Relaxed structures: WMoSTe3

One point defect at a time was put into WMoSTe3: S-on-Te antisite (site 6 of 6); W vacancy (next to 3 S and 3 Te). The perfect cell has 48 atoms. Its lattice was held, and the atoms relaxed.

A neutral S-on-Te antisite (site 6 of 6) in WMoSTe3 (P3m1), 48-atom cell, relaxed in r2SCAN+rVV10:
{"group": "P3m1", "cell": {"a": 6.886, "c": 27.607}, "sites": [["Mo", "1b", "1/3", "2/3", 0.3924], ["Mo", "1b", "1/3", "2/3", 0.8712], ["Mo", "3d", 0.3227, 0.1613, 0.8712], ["Mo", "3d", 0.3333, 0.1667, 0.3924], ["S", "1a", 0, 0, 0.4446], ["S", "1a", 0, 0, 0.9236], ["S", "1b", "1/3", "2/3", 0.5557], ["S", "3d", 0.3333, 0.1666, 0.5557], ["S", "3d", 0.5, 0, 0.4447], ["Te", "1a", 0, 0, 0.3253], ["Te", "1a", 0, 0, 0.8017], ["Te", "1b", "1/3", "2/3", 0.0633], ["Te", "1b", "1/3", "2/3", 0.1961], ["Te", "1b", "1/3", "2/3", 0.6753], ["Te", "3d", 0, 0.5, 0.3253], ["Te", "3d", 0.3323, 0.1662, 0.063], ["Te", "3d", 0.3336, 0.1668, 0.6752], ["Te", "3d", 0.3336, 0.1668, 0.1963], ["Te", "3d", 0.5005, 0.0009, 0.9373], ["Te", "3d", 0.5007, 0.0014, 0.8055], ["W", "1a", 0, 0, 0.1299], ["W", "1a", 0, 0, 0.608], ["W", "3d", 0.0001, 0.5001, 0.608], ["W", "3d", 0.5003, 0.0007, 0.1296]]}

A neutral S-on-Te antisite (site 6 of 6) in WMoSTe3 (P3m1), 48-atom cell, relaxed in rVV10:
{"group": "P3m1", "cell": {"a": 6.995, "c": 27.673}, "sites": [["Mo", "1c", "2/3", "1/3", 0.3934], ["Mo", "1c", "2/3", "1/3", 0.8711], ["Mo", "3d", 0.1667, 0.3333, 0.3934], ["Mo", "3d", 0.1725, 0.3451, 0.8711], ["S", "1b", "1/3", "2/3", 0.4459], ["S", "1b", "1/3", "2/3", 0.9241], ["S", "1c", "2/3", "1/3", 0.5544], ["S", "3d", 0.1667, 0.3334, 0.5544], ["S", "3d", 0.3333, 0.1667, 0.4459], ["Te", "1b", "1/3", "2/3", 0.3251], ["Te", "1b", "1/3", "2/3", 0.8004], ["Te", "1c", "2/3", "1/3", 0.0625], ["Te", "1c", "2/3", "1/3", 0.1972], ["Te", "1c", "2/3", "1/3", 0.6755], ["Te", "3d", 0.1665, 0.333, 0.6754], ["Te", "3d", 0.1665, 0.333, 0.1976], ["Te", "3d", 0.1673, 0.3346, 0.0621], ["Te", "3d", 0.3318, 0.1659, 0.8045], ["Te", "3d", 0.3324, 0.1662, 0.9381], ["Te", "3d", 0.3334, 0.1667, 0.3252], ["W", "1b", "1/3", "2/3", 0.1301], ["W", "1b", "1/3", "2/3", 0.6071], ["W", "3d", 0.3324, 0.1662, 0.1298], ["W", "3d", 0.3335, 0.1667, 0.607]]}

A neutral W vacancy (next to 3 S and 3 Te) in WMoSTe3 (P3m1), 48-atom cell, relaxed in r2SCAN+rVV10:
{"group": "P3m1", "cell": {"a": 6.886, "c": 27.607}, "sites": [["Mo", "1b", "1/3", "2/3", 0.3925], ["Mo", "1b", "1/3", "2/3", 0.8717], ["Mo", "3d", 0.3335, 0.1667, 0.3923], ["Mo", "3d", 0.3337, 0.1669, 0.8714], ["S", "1a", 0, 0, 0.4442], ["S", "1b", "1/3", "2/3", 0.5551], ["S", "3d", 0.3141, 0.157, 0.5544], ["S", "3d", 0.5, 0.0001, 0.4446], ["Te", "1a", 0, 0, 0.3251], ["Te", "1a", 0, 0, 0.8053], ["Te", "1a", 0, 0, 0.9377], ["Te", "1b", "1/3", "2/3", 0.0647], ["Te", "1b", "1/3", "2/3", 0.1978], ["Te", "1b", "1/3", "2/3", 0.6602], ["Te", "3d", 0.0001, 0.5001, 0.3252], ["Te", "3d", 0.0009, 0.5005, 0.8051], ["Te", "3d", 0.3333, 0.1666, 0.0647], ["Te", "3d", 0.3334, 0.1667, 0.1978], ["Te", "3d", 0.3451, 0.1726, 0.6778], ["Te", "3d", 0.5002, 0.0003, 0.9378], ["W", "1a", 0, 0, 0.1313], ["W", "3d", 0.5, 0, 0.1313], ["W", "3d", 0.5251, 0.0503, 0.6003]]}

A neutral W vacancy (next to 3 S and 3 Te) in WMoSTe3 (P3m1), 48-atom cell, relaxed in rVV10:
{"group": "P3m1", "cell": {"a": 6.995, "c": 27.673}, "sites": [["Mo", "1b", "1/3", "2/3", 0.3931], ["Mo", "1b", "1/3", "2/3", 0.8716], ["Mo", "3d", 0.3333, 0.1667, 0.393], ["Mo", "3d", 0.3339, 0.1669, 0.8713], ["S", "1a", 0, 0, 0.4453], ["S", "1b", "1/3", "2/3", 0.5541], ["S", "3d", 0.3123, 0.1562, 0.5535], ["S", "3d", 0.5001, 0.0002, 0.4455], ["Te", "1a", 0, 0, 0.3247], ["Te", "1a", 0, 0, 0.804], ["Te", "1a", 0, 0, 0.9384], ["Te", "1b", "1/3", "2/3", 0.0639], ["Te", "1b", "1/3", "2/3", 0.1991], ["Te", "1b", "1/3", "2/3", 0.6599], ["Te", "3d", 0.0002, 0.5001, 0.3248], ["Te", "3d", 0.0012, 0.5006, 0.8039], ["Te", "3d", 0.3333, 0.1666, 0.0639], ["Te", "3d", 0.3334, 0.1667, 0.1991], ["Te", "3d", 0.3436, 0.1718, 0.6783], ["Te", "3d", 0.5002, 0.0003, 0.9386], ["W", "1a", 0, 0, 0.1316], ["W", "3d", 0.5, 0, 0.1316], ["W", "3d", 0.5262, 0.0523, 0.5992]]}
